Relaxed structures from a DFT study of Pd on Zr's site in ZrO2 (P42/nmc)

They can include metastable forms and reference structures, such as a clean host or a free molecule. Learned potentials proposed many of the starting structures, and made any amorphous part.

A periodic cell (O40PdZr19, charge +4, atomic moments summing to 1.7 μB), relaxed in r2SCAN:
60
Lattice="3.6008 7.2017 -5.2272 3.6008 7.2017 5.2272 7.2017 -3.6008 -5.2272" pbc="T T T"
O 9.952 2.934 -8.087
O 7.971 4.514 -7.72
Zr 6.17 4.526 -6.664
Zr 9.616 4.536 -6.533
O 6.202 6.285 -5.631
O 6.293 2.806 -5.53
O 13.563 9.978 -5.508
O 9.921 2.735 -5.435
O 9.839 6.357 -5.431
O 8.052 1.042 -5.079
O 8.077 4.571 -5.089
O 8.008 8.168 -5.064
O 11.86 8.07 -5.022
O 4.742 8.147 -4.707
Zr 4.396 6.169 -4.089
Zr 8.055 -0.682 -4.017
Zr 4.52 2.581 -4.042
Zr 7.992 2.792 -4.006
Zr 8.129 6.4 -4.008
Zr 8.113 9.918 -3.986
Zr 11.716 9.944 -3.959
Zr 11.731 6.406 -3.816
O 6.136 6.858 -3.115
O 2.766 2.711 -2.874
O 9.904 6.405 -2.868
O 9.894 9.888 -2.917
O 6.369 -1.087 -2.841
O 6.275 2.728 -2.832
O 9.716 2.821 -2.839
O 6.209 9.756 -2.843
O 4.563 4.676 -2.487
O 7.924 4.765 -2.51
O 7.945 11.702 -2.504
O 4.494 0.796 -2.404
O 8.074 0.861 -2.449
O 8.158 8.178 -2.429
O 11.804 8.184 -2.448
Pd 6.378 8.168 -1.671
Zr 6.285 0.851 -1.368
Zr 9.729 4.534 -1.44
Zr 2.787 4.612 -1.37
Zr 2.697 0.989 -1.316
Zr 6.262 4.369 -1.321
Zr 9.966 8.141 -1.325
Zr 6.236 11.579 -1.275
O 4.531 8.186 -1.073
O 6.626 6.558 -0.569
O 2.725 2.865 -0.254
O 10.179 6.177 -0.299
O 6.508 9.682 -0.328
O 6.336 2.621 -0.247
O 8.038 4.534 0.104
O 4.677 4.609 0.149
O 7.988 11.621 0.117
O 8.574 8.006 0.313
O 4.527 8.121 0.359
Zr 8.106 6.285 1.298
Zr 4.291 6.254 1.406
O 6.225 6.288 2.121
O 4.453 8.113 2.902

A periodic cell (O40PdZr19, charge +2), relaxed in r2SCAN:
60
Lattice="3.6008 7.2017 -5.2272 3.6008 7.2017 5.2272 7.2017 -3.6008 -5.2272" pbc="T T T"
O 9.852 2.707 -8.111
O 8.018 4.449 -7.632
Zr 6.234 4.461 -6.57
Zr 9.748 4.47 -6.567
O 6.366 2.734 -5.477
O 10.11 2.721 -5.472
O 6.282 6.194 -5.461
O 13.494 9.916 -5.479
O 10.087 6.222 -5.445
O 11.758 8.177 -5.055
O 8.182 0.891 -4.995
O 4.374 4.428 -5.033
O 8.184 4.47 -4.985
O 8.146 7.983 -4.991
Zr 4.424 6.256 -3.961
Zr 8.002 -0.941 -3.927
Zr 4.522 2.649 -3.929
Zr 8.082 2.667 -3.928
Zr 8.168 6.226 -3.877
Zr 11.726 6.55 -3.875
Zr 8.132 9.763 -3.943
Zr 11.663 9.972 -3.94
O 6.206 -0.942 -2.867
O 6.315 2.653 -2.855
O 2.745 2.794 -2.883
O 6.294 6.514 -2.932
O 6.283 9.641 -2.939
O 9.894 9.851 -2.884
O 9.849 2.643 -2.82
O 9.924 6.297 -2.818
O 8.099 0.752 -2.41
O 4.555 4.597 -2.422
O 8.039 4.551 -2.392
O 11.72 8.107 -2.392
O 8.024 11.584 -2.44
O 4.472 0.869 -2.337
O 8.179 8.084 -2.293
O 4.363 8.116 -2.233
Pd 6.246 8.084 -1.678
Zr 6.321 0.836 -1.334
Zr 2.744 4.467 -1.34
Zr 6.259 4.529 -1.278
Zr 9.771 4.498 -1.27
Zr 6.247 11.63 -1.276
Zr 2.785 0.822 -1.19
Zr 9.915 8.09 -1.246
O 2.773 2.66 -0.277
O 6.32 2.659 -0.279
O 6.179 6.466 -0.326
O 6.148 9.697 -0.35
O 9.976 6.252 -0.231
O 0.939 0.861 0.239
O 4.571 4.369 0.174
O 8.033 4.565 0.202
O 8.354 8.102 0.34
Zr 4.434 6.001 1.34
Zr 8.008 6.377 1.295
O 4.521 8.077 1.474
O 6.24 6.225 2.373
O 4.504 8.097 2.956

A periodic cell (O40PdZr19, charge -4), relaxed in r2SCAN:
60
Lattice="3.6008 7.2017 -5.2272 3.6008 7.2017 5.2272 7.2017 -3.6008 -5.2272" pbc="T T T"
O 9.962 2.578 -8.147
O 8.25 4.545 -7.546
Zr 10.101 4.545 -6.555
Zr 6.473 4.466 -6.468
O 9.617 2.735 -5.637
O 9.684 6.327 -5.568
O 6.382 2.694 -5.501
O 13.363 9.782 -5.528
O 6.302 6.289 -5.447
O 4.457 4.469 -4.975
O 7.971 8.178 -4.965
O 8.069 0.854 -4.832
O 7.977 4.538 -4.837
O 11.136 8.188 -4.702
Zr 8.159 -1.057 -3.997
Zr 11.71 6.272 -3.981
Zr 4.577 2.708 -3.861
Zr 8.167 2.684 -3.909
Zr 8.159 6.4 -3.908
Zr 8.22 9.929 -3.862
Zr 11.777 9.883 -3.874
Zr 4.622 6.253 -3.844
O 6.336 10.22 -3.1
O 2.695 2.953 -3.036
O 6.403 -0.762 -2.879
O 10.035 2.691 -2.935
O 6.342 2.763 -2.876
O 6.391 6.121 -2.89
O 9.926 6.167 -2.887
O 9.995 10.102 -2.855
O 4.483 8.071 -2.553
O 8.315 8.148 -2.499
O 4.493 1.065 -2.304
O 8.184 4.393 -2.258
O 4.553 4.511 -2.294
O 11.669 8.154 -2.258
O 8.274 11.781 -2.35
O 8.119 1.232 -2.203
Zr 10.003 4.378 -1.352
Zr 6.412 11.661 -1.446
Zr 2.753 0.83 -1.275
Zr 6.351 0.993 -1.288
Zr 2.7 4.513 -1.299
Zr 6.388 4.607 -1.31
Zr 9.912 8.038 -1.257
O 5.37 10.166 -0.594
Pd 6.824 8.78 -0.531
O 2.481 2.655 -0.432
O 6.118 2.845 -0.269
O 10.044 6.171 -0.32
O 6.35 6.2 -0.06
O 0.885 0.739 0.17
O 8.202 4.472 0.306
O 4.268 4.562 0.306
O 4.168 8.015 0.343
O 8.541 7.994 0.42
Zr 8.187 6.225 1.337
Zr 4.705 6.299 1.324
O 6.459 6.331 2.461
O 4.629 8.095 2.821

A periodic cell (O40PdZr19, charge +2), relaxed in r2SCAN:
60
Lattice="3.6008 7.2017 -5.2272 3.6008 7.2017 5.2272 7.2017 -3.6008 -5.2272" pbc="T T T"
O 9.983 2.973 -8.126
O 7.961 4.505 -7.695
Zr 6.172 4.528 -6.655
Zr 9.604 4.565 -6.529
O 6.342 2.817 -5.553
O 6.227 6.277 -5.569
O 9.888 2.725 -5.487
O 9.829 6.396 -5.489
O 13.524 9.911 -5.534
O 8.049 0.997 -5.062
O 4.405 4.451 -5.102
O 8.113 4.575 -5.031
O 11.822 8.098 -5.039
O 8.001 8.157 -5.021
Zr 8.027 -0.778 -4.076
Zr 4.463 6.229 -4.09
Zr 4.533 2.655 -4.007
Zr 8.059 2.765 -3.979
Zr 8.097 9.909 -3.978
Zr 11.723 9.964 -3.971
Zr 8.142 6.392 -3.948
Zr 11.737 6.438 -3.855
O 9.888 9.878 -2.954
O 6.354 -1.105 -2.899
O 2.755 2.73 -2.902
O 9.833 2.749 -2.881
O 6.301 2.754 -2.887
O 9.932 6.447 -2.906
O 6.222 6.595 -2.947
O 6.195 9.712 -2.894
O 8.071 0.861 -2.453
O 4.544 4.631 -2.472
O 8.072 4.654 -2.451
O 7.976 11.66 -2.498
O 4.488 0.825 -2.376
O 8.149 8.153 -2.393
O 11.81 8.211 -2.443
Pd 6.37 8.124 -1.624
Zr 6.283 0.934 -1.368
Zr 9.862 4.502 -1.361
Zr 2.784 4.589 -1.377
Zr 2.669 0.954 -1.295
Zr 6.316 4.579 -1.333
Zr 9.949 8.158 -1.315
Zr 6.228 11.602 -1.321
O 4.512 8.145 -1.085
O 6.494 6.505 -0.397
O 6.335 2.705 -0.306
O 2.698 2.825 -0.291
O 10.034 6.276 -0.349
O 6.448 9.716 -0.348
O 8.09 4.537 0.166
O 4.609 4.557 0.157
O 8.521 8.098 0.34
O 0.991 0.925 0.354
O 4.411 8.151 0.377
Zr 8.067 6.34 1.244
Zr 4.4 6.24 1.319
O 6.226 6.281 2.243
O 4.48 8.156 2.851

A periodic cell (O40PdZr19, charge +3, atomic moments summing to 0.9 μB), relaxed in r2SCAN:
60
Lattice="3.6008 7.2017 -5.2272 3.6008 7.2017 5.2272 7.2017 -3.6008 -5.2272" pbc="T T T"
O 9.96 2.95 -8.117
O 7.959 4.509 -7.719
Zr 6.173 4.538 -6.656
Zr 9.606 4.561 -6.543
O 6.194 6.285 -5.583
O 9.893 2.731 -5.48
O 6.325 2.811 -5.545
O 9.832 6.389 -5.467
O 13.575 9.947 -5.54
O 8.05 1.022 -5.066
O 4.398 4.415 -5.106
O 8.093 4.584 -5.074
O 11.852 8.091 -5.033
O 7.999 8.162 -5.043
Zr 4.412 6.172 -4.089
Zr 8.04 -0.704 -4.019
Zr 4.546 2.606 -4.021
Zr 8.03 2.791 -4
Zr 8.157 6.4 -3.986
Zr 8.096 9.906 -3.974
Zr 11.711 9.95 -3.961
Zr 11.761 6.426 -3.839
O 6.159 6.785 -3.041
O 6.355 -1.082 -2.877
O 2.78 2.735 -2.881
O 6.294 2.745 -2.856
O 9.793 2.807 -2.89
O 9.93 6.414 -2.896
O 6.201 9.734 -2.857
O 9.889 9.873 -2.93
O 4.569 4.677 -2.477
O 7.986 4.724 -2.5
O 7.962 11.678 -2.501
O 4.489 0.811 -2.4
O 8.084 0.875 -2.446
O 8.158 8.148 -2.402
O 11.808 8.193 -2.441
Pd 6.373 8.134 -1.63
Zr 6.283 0.903 -1.378
Zr 9.78 4.511 -1.441
Zr 2.786 4.593 -1.367
Zr 2.697 0.965 -1.313
Zr 6.293 4.493 -1.292
Zr 9.963 8.149 -1.324
Zr 6.244 11.574 -1.295
O 4.514 8.151 -1.074
O 6.52 6.484 -0.447
O 6.329 2.668 -0.269
O 2.697 2.832 -0.268
O 10.12 6.206 -0.321
O 6.461 9.688 -0.31
O 8.086 4.507 0.128
O 4.612 4.554 0.16
O 8.56 8.047 0.321
O 4.431 8.148 0.366
O 1.066 0.941 0.472
Zr 8.053 6.307 1.233
Zr 4.376 6.248 1.33
O 6.221 6.284 2.217
O 4.479 8.152 2.892

A periodic cell (O96PdZr47, charge -2), relaxed in r2SCAN:
144
Lattice="0 -7.2017 10.4544 7.2017 -10.8025 0 7.2017 10.8025 0" pbc="T T T"
O 0.893 0.87 0.205
O 4.472 0.879 0.175
O 8.081 8.048 0.246
O 4.533 -6.296 0.266
O 8.078 -6.319 0.263
O 4.525 -2.688 0.262
O 8.119 -2.701 0.28
O 11.666 -2.732 0.281
O 8.125 0.908 0.276
O 11.705 0.891 0.279
O 4.476 4.46 0.291
O 8.101 4.495 0.261
Zr 8.037 -8.134 1.235
Zr 4.49 -4.475 1.296
Zr 8.101 -4.506 1.318
Zr 11.682 -4.539 1.316
Zr 0.89 -0.937 1.292
Zr 4.468 -0.86 1.335
Zr 8.082 -0.896 1.31
Zr 11.667 -0.924 1.301
Zr 4.496 2.606 1.332
Zr 8.089 2.704 1.313
Zr 11.675 2.711 1.292
Zr 8.092 6.284 1.326
O 6.289 -8.098 2.329
O 9.839 -8.142 2.315
O 2.7 -4.576 2.304
O 6.29 -4.528 2.319
O 2.69 -1.12 2.257
O 13.446 -1.072 2.286
O 6.297 -1.033 2.319
O 9.888 2.658 2.321
O 6.297 2.775 2.324
O 6.282 6.25 2.329
O 9.893 -4.551 2.355
O 9.877 -0.917 2.354
O 7.913 -10.128 2.741
O 4.603 0.877 2.705
O 4.494 -6.334 2.875
O 8.089 -6.28 2.876
O 0.885 -2.777 2.896
O 4.498 -2.777 2.917
O 8.12 -2.77 2.891
O 11.663 -2.77 2.899
O 8.051 0.886 2.88
O 11.684 0.869 2.872
O 4.469 4.471 2.915
O 8.112 4.498 2.884
Zr 6.221 -9.875 3.915
Pd 9.151 -9.182 3.917
Zr 6.288 -6.29 3.898
Zr 9.876 -6.272 3.924
Zr 2.699 -6.217 3.921
Zr 6.301 -2.697 3.914
Zr 9.895 -2.7 3.935
Zr 13.488 -2.674 3.911
Zr 2.689 -2.556 3.925
Zr 6.194 0.906 3.898
Zr 9.846 0.915 3.923
Zr 6.289 4.514 3.919
O 6.251 -11.665 4.921
O 6.215 -8.081 4.944
O 6.359 -4.517 4.944
O 13.54 -4.481 4.939
O 2.716 -4.409 4.949
O 6.443 -0.896 4.911
O 9.924 -0.908 4.938
O 6.412 2.713 4.924
O 9.935 2.744 4.914
O 9.932 -4.522 4.977
O 10.124 -7.967 5.099
O 2.734 -0.982 5.144
O 4.464 -9.886 5.502
O 8.092 -9.848 5.519
O 8.106 -6.32 5.498
O 11.863 -6.274 5.545
O 4.481 -6.245 5.479
O 0.821 -2.657 5.496
O 4.661 -2.674 5.514
O 8.155 -2.716 5.519
O 11.716 -2.701 5.509
O 8.232 0.919 5.518
O 8.161 4.546 5.483
O 4.764 0.903 5.573
Zr 8.203 -11.691 6.532
Zr 4.498 -8.063 6.493
Zr 11.73 -8.114 6.547
Zr 0.914 -4.463 6.508
Zr 4.512 -4.46 6.521
Zr 8.116 -4.497 6.535
Zr 11.737 -4.496 6.539
Zr 4.47 -0.859 6.51
Zr 8.098 -0.883 6.516
Zr 11.728 -0.888 6.524
Zr 8.116 2.73 6.491
Zr 8.135 -8.056 6.605
O 6.33 -11.695 7.541
O 2.706 -8.088 7.543
O 6.305 -8.081 7.555
O 9.923 -8.099 7.635
O 2.716 -4.493 7.556
O 6.313 -4.51 7.564
O 9.922 -4.503 7.57
O 13.531 -4.459 7.564
O 6.31 -0.914 7.566
O 9.913 -0.913 7.557
O 6.355 2.725 7.567
O 9.935 -11.646 7.666
O 8.146 -13.474 8.102
O 4.511 -9.897 8.102
O 8.11 -9.877 8.121
O 0.91 -6.27 8.073
O 4.508 -6.304 8.067
O 8.119 -6.307 8.119
O 11.722 -6.29 8.132
O 4.499 -2.718 8.124
O 8.107 -2.724 8.119
O 11.72 -2.688 8.117
O 4.514 0.938 8.138
O 8.112 0.881 8.103
Zr 6.327 -13.494 9.126
Zr 2.709 -9.914 9.132
Zr 6.301 -9.9 9.146
Zr 2.703 -6.314 9.111
Zr 6.289 -6.305 9.126
Zr 13.535 -6.334 9.13
Zr 6.303 -2.712 9.146
Zr 9.916 -2.695 9.131
Zr 6.324 0.868 9.139
Zr 9.913 -9.915 9.182
Zr 9.93 -6.303 9.168
Zr 2.725 -2.716 9.179
O 2.67 -8.113 10.144
O 6.316 -15.316 10.16
O 6.325 -11.696 10.159
O 9.884 -11.728 10.224
O 6.34 -8.087 10.165
O 9.908 -8.097 10.208
O 13.49 -8.127 10.158
O 2.671 -4.522 10.177
O 6.294 -4.522 10.181
O 9.933 -4.488 10.177
O 6.264 -0.926 10.177
O 9.931 -0.902 10.164

A periodic cell (O96PdZr47), relaxed in r2SCAN:
144
Lattice="0 -7.2017 10.4544 7.2017 -10.8025 0 7.2017 10.8025 0" pbc="T T T"
O 8.103 -6.299 0.245
O 4.497 -2.712 0.246
O 4.504 4.502 0.247
O 8.103 8.092 0.248
O 4.503 -6.311 0.272
O 8.096 -2.699 0.275
O 11.714 -2.695 0.277
O 0.893 0.897 0.308
O 4.51 0.898 0.311
O 8.099 0.895 0.268
O 11.706 0.901 0.266
O 8.095 4.487 0.272
Zr 8.151 -8.092 1.312
Zr 4.517 -4.502 1.294
Zr 8.091 -4.508 1.292
Zr 11.718 -4.511 1.292
Zr 0.949 -0.916 1.307
Zr 4.456 -0.921 1.31
Zr 8.077 -0.897 1.31
Zr 11.731 -0.896 1.309
Zr 4.456 2.708 1.314
Zr 8.077 2.689 1.313
Zr 11.733 2.691 1.314
Zr 8.09 6.303 1.294
O 9.904 -7.77 2.229
O 2.701 -1.232 2.227
O 6.355 -8.176 2.349
O 2.704 -4.559 2.32
O 6.304 -4.501 2.331
O 9.903 -4.446 2.32
O 9.905 -0.869 2.322
O 6.252 -0.827 2.349
O 13.559 -0.827 2.348
O 6.25 2.623 2.349
O 9.904 2.667 2.324
O 6.302 6.299 2.334
O 4.526 -6.359 2.884
O 8.063 -6.229 2.881
O 0.863 -2.785 2.877
O 4.544 -2.773 2.875
O 8.082 -2.644 2.884
O 11.726 -2.638 2.887
O 8.079 0.898 2.889
O 11.731 0.9 2.889
O 8.082 4.436 2.887
O 4.541 4.58 2.882
O 8.321 -9.897 2.978
O 4.285 0.899 2.983
Zr 9.904 -6.235 3.849
Zr 2.703 -2.77 3.845
Zr 6.388 -9.902 3.873
Zr 2.705 -6.345 3.896
Zr 6.314 -6.305 3.938
Zr 6.293 -2.699 3.935
Zr 9.903 -2.661 3.897
Zr 13.518 -2.701 3.936
Zr 6.224 0.896 3.873
Zr 9.907 0.898 3.886
Zr 6.29 4.494 3.936
Pd 2.701 0.901 4.31
O 9.925 -7.988 4.878
O 2.704 -4.578 4.94
O 9.899 -4.426 4.948
O 2.67 -1.015 4.873
O 9.908 2.678 4.949
O 6.413 -11.674 4.962
O 6.405 -8.131 4.968
O 6.302 -4.501 4.954
O 13.504 -4.505 4.955
O 6.193 -0.873 4.965
O 9.899 -0.884 4.955
O 6.189 2.666 4.965
O 4.541 -9.907 5.481
O 4.55 -6.343 5.498
O 8.112 -6.254 5.504
O 11.694 -6.249 5.506
O 0.909 -2.756 5.497
O 4.487 -2.748 5.493
O 8.053 -2.662 5.495
O 11.75 -2.661 5.493
O 8.059 0.897 5.48
O 8.057 4.454 5.495
O 8.307 -9.895 5.551
O 4.286 0.893 5.559
Zr 8.11 -11.776 6.528
Zr 4.508 -8.134 6.532
Zr 8.101 -8.031 6.545
Zr 11.7 -8.032 6.535
Zr 0.9 -4.544 6.526
Zr 4.503 -4.539 6.525
Zr 8.106 -4.46 6.533
Zr 11.701 -4.459 6.534
Zr 4.508 -0.974 6.541
Zr 8.103 -0.875 6.537
Zr 11.712 -0.875 6.539
Zr 8.093 2.666 6.536
O 9.905 -11.727 7.548
O 2.702 -8.112 7.544
O 2.702 -4.519 7.548
O 6.308 -11.713 7.566
O 6.306 -8.095 7.571
O 9.904 -8.082 7.554
O 6.303 -4.497 7.567
O 9.903 -4.498 7.567
O 13.503 -4.5 7.568
O 6.302 -0.914 7.568
O 9.905 -0.883 7.556
O 6.299 2.703 7.57
O 8.106 -13.505 8.095
O 4.511 -9.902 8.097
O 8.099 -9.899 8.116
O 0.897 -6.307 8.121
O 4.506 -6.305 8.124
O 8.101 -6.309 8.112
O 11.703 -6.309 8.11
O 4.503 -2.7 8.095
O 8.11 -2.701 8.113
O 11.699 -2.699 8.112
O 4.509 0.893 8.118
O 8.097 0.898 8.096
Zr 6.304 -13.512 9.143
Zr 2.704 -9.913 9.142
Zr 6.318 -9.9 9.147
Zr 9.905 -9.899 9.128
Zr 2.701 -6.304 9.127
Zr 2.703 -2.699 9.141
Zr 6.305 -2.711 9.147
Zr 6.304 -6.307 9.165
Zr 9.902 -6.306 9.152
Zr 13.5 -6.304 9.163
Zr 9.904 -2.715 9.156
Zr 6.292 0.901 9.151
O 2.702 -8.093 10.145
O 2.701 -4.518 10.149
O 6.289 -15.303 10.181
O 6.301 -11.707 10.178
O 9.907 -11.7 10.156
O 6.314 -8.109 10.185
O 9.906 -8.105 10.173
O 13.492 -8.107 10.183
O 6.313 -4.504 10.181
O 9.899 -4.51 10.185
O 6.302 -0.906 10.181
O 9.898 -0.908 10.164

A periodic cell (O96PdZr47, charge +2), relaxed in r2SCAN:
144
Lattice="0 -7.2017 10.4544 7.2017 -10.8025 0 7.2017 10.8025 0" pbc="T T T"
O 8.08 -6.226 0.212
O 8.091 -2.677 0.229
O 8.095 0.902 0.237
O 8.103 4.468 0.248
O 8.085 7.999 0.214
O 4.541 -6.323 0.265
O 4.479 -2.697 0.253
O 11.722 -2.696 0.263
O 4.441 0.896 0.267
O 11.759 0.887 0.255
O 4.449 4.487 0.252
O 0.899 0.886 0.445
Zr 8.058 -7.997 1.2
Zr 0.856 -1.029 1.202
Zr 4.505 -4.509 1.265
Zr 11.705 -4.503 1.261
Zr 8.109 -4.44 1.305
Zr 4.527 -0.904 1.302
Zr 8.107 -0.888 1.296
Zr 11.707 -0.909 1.313
Zr 4.523 2.694 1.3
Zr 8.112 2.677 1.306
Zr 11.703 2.683 1.315
Zr 8.116 6.226 1.321
O 2.729 -4.532 2.345
O 6.287 -4.493 2.337
O 9.926 -4.472 2.32
O 9.89 -0.974 2.319
O 6.314 -0.903 2.333
O 2.617 -0.667 2.344
O 6.315 2.699 2.332
O 9.89 2.759 2.334
O 6.288 6.278 2.335
O 6.372 -8.332 2.38
O 9.818 -8.348 2.351
O 13.572 -0.688 2.38
O 8.119 -6.357 2.828
O 0.919 -2.662 2.831
O 4.462 -2.616 2.843
O 8.112 0.895 2.844
O 11.56 0.894 2.833
O 4.457 4.403 2.846
O 4.566 -6.391 2.879
O 8.096 -2.738 2.862
O 11.771 -2.629 2.874
O 4.574 0.896 2.889
O 8.1 4.529 2.893
Pd 2.781 0.889 3.641
Zr 9.913 -6.392 3.944
Zr 2.725 -6.292 3.924
Zr 6.329 -6.321 3.926
Zr 6.298 -2.725 3.883
Zr 9.919 -2.734 3.903
Zr 13.529 -2.706 3.926
Zr 2.717 -2.647 3.942
Zr 9.812 0.895 3.948
Zr 6.289 4.501 3.89
Zr 6.004 -9.91 3.986
Zr 6.333 0.892 3.984
O 8.119 -9.913 4.167
O 10.075 -8.298 4.898
O 9.919 -4.563 4.915
O 2.724 -4.463 4.937
O 6.347 -4.529 4.948
O 6.416 -0.97 4.93
O 9.916 -0.912 4.946
O 2.876 -0.731 4.891
O 6.4 2.754 4.944
O 6.251 -11.745 5.007
O 6.246 -8.081 5.008
O 13.534 -4.497 4.954
O 9.922 2.694 4.96
O 4.491 -9.913 5.485
O 8.187 -6.353 5.463
O 4.467 -6.277 5.497
O 11.689 -6.333 5.469
O 0.981 -2.679 5.462
O 4.5 -2.695 5.463
O 8.175 -2.737 5.476
O 11.666 -2.746 5.485
O 8.119 0.897 5.483
O 8.175 4.517 5.528
O 8.016 -9.913 5.61
O 4.894 0.887 5.605
Zr 4.468 -8.064 6.545
Zr 11.73 -8.144 6.511
Zr 0.907 -4.516 6.544
Zr 4.48 -4.482 6.533
Zr 8.109 -4.496 6.511
Zr 11.701 -4.54 6.526
Zr 11.674 -0.96 6.532
Zr 4.513 -0.88 6.508
Zr 8.092 -0.927 6.511
Zr 8.092 2.706 6.545
Zr 8.064 -11.811 6.616
Zr 8.072 -8.018 6.624
O 9.9 -11.753 7.531
O 9.909 -8.082 7.543
O 6.274 -11.733 7.603
O 2.684 -8.108 7.589
O 6.274 -8.087 7.606
O 2.695 -4.485 7.579
O 6.302 -4.547 7.553
O 9.899 -4.548 7.559
O 13.503 -4.502 7.565
O 6.316 -0.935 7.574
O 9.884 -0.925 7.569
O 6.313 2.703 7.596
O 8.084 -13.489 8.084
O 4.489 -9.915 8.085
O 8.084 -9.905 8.058
O 4.467 -6.315 8.115
O 8.091 -6.342 8.097
O 11.72 -6.302 8.103
O 8.097 -2.756 8.084
O 4.511 -2.729 8.09
O 11.682 -2.715 8.093
O 4.474 0.876 8.109
O 8.096 0.877 8.078
O 0.897 -6.287 8.178
Zr 6.27 -13.482 9.143
Zr 2.69 -9.942 9.117
Zr 6.268 -9.89 9.14
Zr 9.887 -9.886 9.131
Zr 6.273 -6.298 9.142
Zr 9.922 -6.302 9.129
Zr 2.717 -2.689 9.125
Zr 6.295 -2.72 9.123
Zr 9.889 -2.725 9.134
Zr 6.296 0.85 9.114
Zr 2.694 -6.318 9.198
Zr 13.484 -6.319 9.168
O 6.348 -15.29 10.193
O 6.269 -11.678 10.182
O 9.907 -11.68 10.153
O 2.64 -8.151 10.198
O 6.247 -8.093 10.199
O 9.929 -8.095 10.171
O 13.553 -8.149 10.194
O 2.636 -4.479 10.195
O 6.241 -4.513 10.193
O 9.947 -4.52 10.187
O 6.264 -0.945 10.172
O 9.927 -0.94 10.18

A periodic cell (O96PdZr47, charge +4, atomic moments summing to 1.8 μB), relaxed in r2SCAN:
144
Lattice="0 -7.2017 10.4544 7.2017 -10.8025 0 7.2017 10.8025 0" pbc="T T T"
O 8.073 -6.219 0.225
O 8.065 -2.668 0.234
O 8.055 0.922 0.238
O 8.077 4.479 0.246
O 8.049 7.998 0.222
O 4.508 -6.317 0.278
O 4.463 -2.696 0.262
O 11.691 -2.679 0.261
O 4.423 0.897 0.275
O 11.742 0.902 0.261
O 4.393 4.501 0.271
O 0.857 0.892 0.431
Zr 8.05 -7.992 1.213
Zr 0.835 -1.025 1.2
Zr 4.487 -4.505 1.287
Zr 11.695 -4.483 1.255
Zr 8.1 -4.426 1.318
Zr 4.541 -0.904 1.324
Zr 8.096 -0.875 1.288
Zr 11.711 -0.892 1.312
Zr 4.502 2.713 1.301
Zr 8.116 2.69 1.308
Zr 11.696 2.692 1.332
Zr 8.099 6.231 1.337
O 9.799 -8.405 2.347
O 9.888 -0.963 2.311
O 6.369 -8.32 2.428
O 2.709 -4.54 2.371
O 9.928 -4.538 2.382
O 6.271 -4.434 2.368
O 6.331 -0.932 2.361
O 2.582 -0.659 2.368
O 13.565 -0.678 2.413
O 6.309 2.669 2.359
O 9.885 2.784 2.358
O 6.263 6.284 2.355
O 8.104 -6.346 2.829
O 0.906 -2.662 2.841
O 8.135 0.907 2.837
O 11.561 0.91 2.846
O 4.574 -6.372 2.891
O 8.109 -2.747 2.87
O 4.436 -2.605 2.86
O 11.758 -2.616 2.877
O 4.588 0.845 2.877
O 4.456 4.37 2.867
O 8.079 4.532 2.9
Pd 2.82 0.863 3.644
Zr 6.33 -6.353 3.942
Zr 2.717 -6.256 3.931
Zr 9.896 -6.211 3.934
Zr 6.282 -2.762 3.888
Zr 13.514 -2.671 3.949
Zr 9.913 -2.641 3.896
Zr 6.372 1.01 3.935
Zr 6.276 4.554 3.898
Zr 6.01 -9.895 3.991
Zr 2.692 -2.639 3.951
Zr 9.823 0.941 3.968
O 8.168 -9.88 4.196
O 10.332 -8.401 4.81
O 6.423 -0.861 4.946
O 2.917 -0.748 4.906
O 6.303 -11.693 5.047
O 6.416 -4.569 4.954
O 13.508 -4.472 4.979
O 2.753 -4.436 4.965
O 9.858 -4.442 4.957
O 9.89 -0.873 4.973
O 9.925 2.732 4.987
O 6.325 2.811 4.989
O 6.293 -8.09 5.084
O 4.483 -9.888 5.482
O 8.284 -6.394 5.463
O 4.483 -6.27 5.508
O 11.596 -6.286 5.486
O 0.968 -2.66 5.479
O 4.591 -2.696 5.482
O 8.052 -2.656 5.479
O 11.688 -2.695 5.49
O 8.112 0.964 5.478
O 8.171 4.551 5.529
O 8.155 -9.868 5.618
O 5.006 0.774 5.6
Zr 8.076 -4.46 6.513
Zr 11.676 -4.489 6.546
Zr 8.068 -0.857 6.548
Zr 7.993 -11.788 6.641
Zr 11.771 -8.096 6.572
Zr 4.417 -8.049 6.564
Zr 0.871 -4.49 6.576
Zr 4.44 -4.493 6.57
Zr 4.432 -0.947 6.59
Zr 11.643 -0.918 6.563
Zr 8.094 2.753 6.56
Zr 7.943 -7.99 6.705
O 9.876 -8.095 7.441
O 6.229 -11.71 7.643
O 9.835 -11.71 7.58
O 2.661 -8.082 7.624
O 9.881 -4.563 7.579
O 6.274 -4.508 7.573
O 13.464 -4.506 7.601
O 2.658 -4.423 7.601
O 6.286 -0.925 7.591
O 9.864 -0.917 7.597
O 6.328 2.705 7.627
O 6.178 -8.047 7.692
O 8.034 -13.464 8.095
O 4.447 -9.912 8.093
O 8.018 -9.856 8.066
O 11.706 -6.367 8.102
O 8.039 -6.328 8.105
O 4.417 -6.244 8.127
O 8.088 -2.753 8.084
O 4.465 -2.671 8.108
O 11.652 -2.713 8.102
O 4.448 0.913 8.097
O 8.077 0.875 8.087
O 0.878 -6.259 8.179
Zr 2.66 -9.941 9.146
Zr 9.845 -9.881 9.122
Zr 9.888 -6.273 9.116
Zr 6.282 -2.709 9.119
Zr 6.268 0.851 9.126
Zr 6.234 -13.475 9.17
Zr 6.213 -9.885 9.187
Zr 2.66 -6.316 9.232
Zr 6.216 -6.274 9.184
Zr 13.474 -6.306 9.198
Zr 2.664 -2.676 9.164
Zr 9.866 -2.716 9.158
O 9.89 -8.078 10.13
O 6.327 -15.276 10.23
O 6.25 -11.68 10.222
O 9.873 -11.65 10.194
O 2.609 -8.149 10.227
O 6.22 -8.079 10.248
O 13.523 -8.146 10.219
O 2.611 -4.474 10.22
O 6.193 -4.481 10.217
O 9.919 -4.519 10.209
O 6.22 -0.939 10.187
O 9.903 -0.931 10.21
